Relaxed structures: Nb4InC2Bi

Films of Nb4InC2Bi with (11-20) faces were cut to different thicknesses. Each has the bulk's composition, and bare surfaces. The in-plane lattice was held at the bulk's, and all atoms relaxed.

Nb4InC2Bi (P-6m2), relaxed in PBEsol:
{"group": "P-6m2", "cell": {"a": 3.251, "c": 13.919}, "sites": [["Bi", "1d", "1/3", "2/3", 0.5], ["C", "2i", "2/3", "1/3", 0.2501], ["In", "1a", 0, 0, 0], ["Nb", "2g", 0, 0, 0.3311], ["Nb", "2h", "1/3", "2/3", 0.1687]]}

The (11-20) surface of Nb4InC2Bi (P-6m2), 4.9 Å film, relaxed in r2SCAN:
24
Lattice="13.909 0 0 0 5.7009 0 0 0 16.2512" pbc="T T F"
Bi 6.955 1.147 5.949
In 0 2.57 6.541
Nb 4.589 2.978 6.566
Nb 9.32 2.978 6.566
C 3.555 4.783 6.624
C 10.354 4.783 6.624
Nb 2.522 0.893 6.734
Nb 11.387 0.893 6.734
C 3.711 1.95 8.126
C 10.198 1.95 8.126
Bi 6.955 3.641 8.126
Nb 2.353 3.813 8.126
Nb 11.556 3.813 8.126
In 0 5.525 8.126
Nb 4.866 5.685 8.126
Nb 9.043 5.685 8.126
Nb 2.522 0.893 9.517
Nb 11.387 0.893 9.517
C 3.555 4.783 9.627
C 10.354 4.783 9.627
In 0 2.57 9.71
Nb 4.589 2.978 9.685
Nb 9.32 2.978 9.685
Bi 6.955 1.147 10.303

The (11-20) surface of Nb4InC2Bi (P-6m2), 4.9 Å film, relaxed in PBEsol:
24
Lattice="13.9193 0 0 0 5.631 0 0 0 16.2512" pbc="T T F"
Bi 6.96 1.075 6.026
In 0 2.588 6.553
Nb 4.607 2.939 6.597
Nb 9.313 2.939 6.597
C 3.548 4.723 6.631
C 10.372 4.723 6.631
Nb 2.503 0.879 6.731
Nb 11.416 0.879 6.731
Nb 4.847 0 8.126
Nb 9.072 0 8.126
C 3.672 1.919 8.126
C 10.247 1.919 8.126
Bi 6.96 3.606 8.126
Nb 2.355 3.761 8.126
Nb 11.564 3.761 8.126
In 0 5.48 8.126
Nb 2.503 0.879 9.52
Nb 11.416 0.879 9.52
C 3.548 4.723 9.621
C 10.372 4.723 9.621
In 0 2.588 9.699
Nb 4.607 2.939 9.655
Nb 9.313 2.939 9.655
Bi 6.96 1.075 10.225

The (11-20) surface of Nb4InC2Bi (P-6m2), 6.5 Å film, relaxed in r2SCAN:
32
Lattice="13.909 0 0 0 5.7009 0 0 0 17.8767" pbc="T T F"
Bi 6.955 1.318 5.927
Nb 4.486 2.912 6.534
Nb 9.423 2.912 6.534
C 3.52 4.744 6.622
C 10.389 4.744 6.622
Nb 2.503 0.872 6.687
Nb 11.406 0.872 6.687
In 0 2.587 6.718
Bi 6.955 3.794 7.913
In 0 5.524 7.952
Nb 4.763 0.018 8.141
Nb 9.146 0.018 8.141
C 3.604 1.939 8.18
C 10.305 1.939 8.18
Nb 2.381 3.807 8.224
Nb 11.528 3.807 8.224
Nb 2.381 0.956 9.653
Nb 11.528 0.956 9.653
Nb 4.763 2.869 9.736
Nb 9.146 2.869 9.736
C 3.604 4.789 9.696
C 10.305 4.789 9.696
In 0 2.673 9.925
Bi 6.955 0.943 9.964
Nb 2.503 3.723 11.19
Nb 11.406 3.723 11.19
In 0 5.437 11.159
Nb 4.486 0.061 11.343
Nb 9.423 0.061 11.343
C 3.52 1.894 11.254
C 10.389 1.894 11.254
Bi 6.955 4.169 11.95

The (11-20) surface of Nb4InC2Bi (P-6m2), 6.5 Å film, relaxed in PBEsol:
32
Lattice="13.9193 0 0 0 5.631 0 0 0 17.8767" pbc="T T F"
Bi 6.96 1.205 6.045
Nb 4.509 2.881 6.588
Nb 9.41 2.881 6.588
C 3.516 4.699 6.635
C 10.403 4.699 6.635
Nb 2.481 0.866 6.689
Nb 11.439 0.866 6.689
In 0 2.589 6.691
Bi 6.96 3.757 7.938
In 0 5.487 7.972
Nb 4.742 0.023 8.163
Nb 9.177 0.023 8.163
C 3.563 1.899 8.185
C 10.356 1.899 8.185
Nb 2.363 3.759 8.206
Nb 11.556 3.759 8.206
Nb 2.363 0.944 9.671
Nb 11.556 0.944 9.671
Nb 4.742 2.839 9.714
Nb 9.177 2.839 9.714
C 3.563 4.715 9.691
C 10.356 4.715 9.691
Bi 6.96 0.941 9.939
In 0 2.671 9.905
C 3.516 1.884 11.242
C 10.403 1.884 11.242
Nb 2.481 3.682 11.187
Nb 11.439 3.682 11.187
In 0 5.404 11.185
Nb 4.509 0.065 11.289
Nb 9.41 0.065 11.289
Bi 6.96 4.02 11.832

The (11-20) surface of Nb4InC2Bi (P-6m2), 8.1 Å film, relaxed in r2SCAN:
40
Lattice="13.909 0 0 0 5.7009 0 0 0 19.5023" pbc="T T F"
Bi 6.955 1.367 5.856
Nb 4.408 2.921 6.508
Nb 9.501 2.921 6.508
In 0 2.671 6.576
C 3.476 4.775 6.579
C 10.433 4.775 6.579
Nb 2.42 0.854 6.679
Nb 11.489 0.854 6.679
Bi 6.955 3.794 7.82
Nb 4.718 0.004 8.104
Nb 9.191 0.004 8.104
In 0 5.597 8.122
C 3.562 1.888 8.172
C 10.347 1.888 8.172
Nb 2.383 3.789 8.212
Nb 11.526 3.789 8.212
Bi 6.955 0.925 9.751
Nb 2.427 0.953 9.751
Nb 11.482 0.953 9.751
In 0 2.701 9.751
Nb 4.704 2.83 9.751
Nb 9.205 2.83 9.751
C 3.598 4.77 9.751
C 10.311 4.77 9.751
C 3.562 1.888 11.33
C 10.347 1.888 11.33
Nb 2.383 3.789 11.29
Nb 11.526 3.789 11.29
Nb 4.718 0.004 11.398
Nb 9.191 0.004 11.398
In 0 5.597 11.38
Bi 6.955 3.794 11.682
Nb 2.42 0.854 12.823
Nb 11.489 0.854 12.823
In 0 2.671 12.926
C 3.476 4.775 12.924
C 10.433 4.775 12.924
Nb 4.408 2.921 12.995
Nb 9.501 2.921 12.995
Bi 6.955 1.367 13.646

The (11-20) surface of Nb4InC2Bi (P-6m2), 8.1 Å film, relaxed in PBEsol:
40
Lattice="13.9193 0 0 0 5.631 0 0 0 19.5023" pbc="T T F"
Bi 6.96 1.246 5.976
In 0 2.647 6.6
Nb 4.446 2.881 6.565
Nb 9.473 2.881 6.565
C 3.479 4.713 6.611
C 10.44 4.713 6.611
Nb 2.42 0.852 6.699
Nb 11.499 0.852 6.699
Bi 6.96 3.756 7.856
Nb 4.712 0.011 8.135
Nb 9.207 0.011 8.135
In 0 5.534 8.105
C 3.538 1.871 8.189
C 10.381 1.871 8.189
Nb 2.369 3.754 8.211
Nb 11.55 3.754 8.211
Nb 2.402 0.939 9.751
Bi 6.96 0.93 9.751
Nb 11.517 0.939 9.751
In 0 2.701 9.751
Nb 4.68 2.804 9.751
Nb 9.24 2.804 9.751
C 3.568 4.712 9.751
C 10.351 4.712 9.751
C 3.538 1.871 11.314
C 10.381 1.871 11.314
Nb 2.369 3.754 11.291
Nb 11.55 3.754 11.291
Nb 4.712 0.011 11.368
Nb 9.207 0.011 11.368
In 0 5.534 11.398
Bi 6.96 3.756 11.647
Nb 2.42 0.852 12.803
Nb 11.499 0.852 12.803
In 0 2.647 12.903
Nb 4.446 2.881 12.938
Nb 9.473 2.881 12.938
C 3.479 4.713 12.891
C 10.44 4.713 12.891
Bi 6.96 1.246 13.526
